TiNbC2 (P-3m1)

This crystal was modelled from TaNbC2 (P-3m1; itself made from TaN by substitution) by replacing Ta by Ti.

The DFT code relaxed the cell in PBEsol, with the DFT code's soft PAW datasets, plane waves to 420 eV, Gaussian smearing of 0.1 eV. A copy was also relaxed with the machine-learned potential MACE-MPA-0.

Computing times, on virtual CPUs of a shared Intel Xeon (Granite Rapids) server
Method | k-points | One run
PBEsol | 14×14×7 | 23 s on 1 CPU
r2SCAN | 14×14×7 | 11 s on 1 CPU
MACE-MPA-0 | n/a | under 1 s on 1 CPU
One run is the wall time to compute the 4-atom cell from scratch, at fixed geometry with those k-points, plus any analysis of its bands, orbitals and charges, which differs between methods.

The formation energy's elemental references include diamond-cubic C. The plasma energy is the unscreened one, from the bands' slopes on the Fermi surface, which was sampled on a fine grid of its own, and not on the k-mesh. It is not the plasmon's energy, which is shifted by transitions between bands. Among metals that have been measured, Drude fits to optical data mostly come within 10% of such values for simple and noble metals. They are up to about 40% lower for transition metals and their compounds, and lower still for strongly correlated ones. The mean over directions is a root mean square. The resistivity is only the part that phonons cause in a perfect, ordered crystal, by the Boltzmann equation with harmonic phonons and no thermal expansion. In tests, half of 39 compounds measured 1.2 to 2 times PBEsol's, in part from their defects. A third measured more, carbides often several times as much, and a few somewhat less. The mean over directions is the inverse of the mean conductivity, and is near a polycrystal's value.

{"space_group": "P-3m1 (No. 164)", "abc_angstrom": [3.075, 3.075, 5.41], "angles": [90, 90, 120], "sites": [["C", "2d", 0.3333, 0.6667, 0.256], ["Nb", "1a", 0, 0, 0], ["Ti", "1b", 0, 0, 0.5]]}

Property | Method and value
Formation energy (eV/atom) | PBEsol gives −0.369, MACE-MPA-0 gives −0.324
Volume per atom (Å³) | PBEsol gives 11.08, MACE-MPA-0 gives 11.29
Resistivity from phonons at 300 K (mean over directions), in μΩ cm | PBEsol gives 44.7
Drude plasma energy (mean over directions), in eV | PBEsol gives 4.63

It has no band gap in PBEsol, and the states at the Fermi level are mainly Nb d, C p and Ti d.

At 0 K, PBEsol finds no imaginary vibration in a supercell of 72 atoms.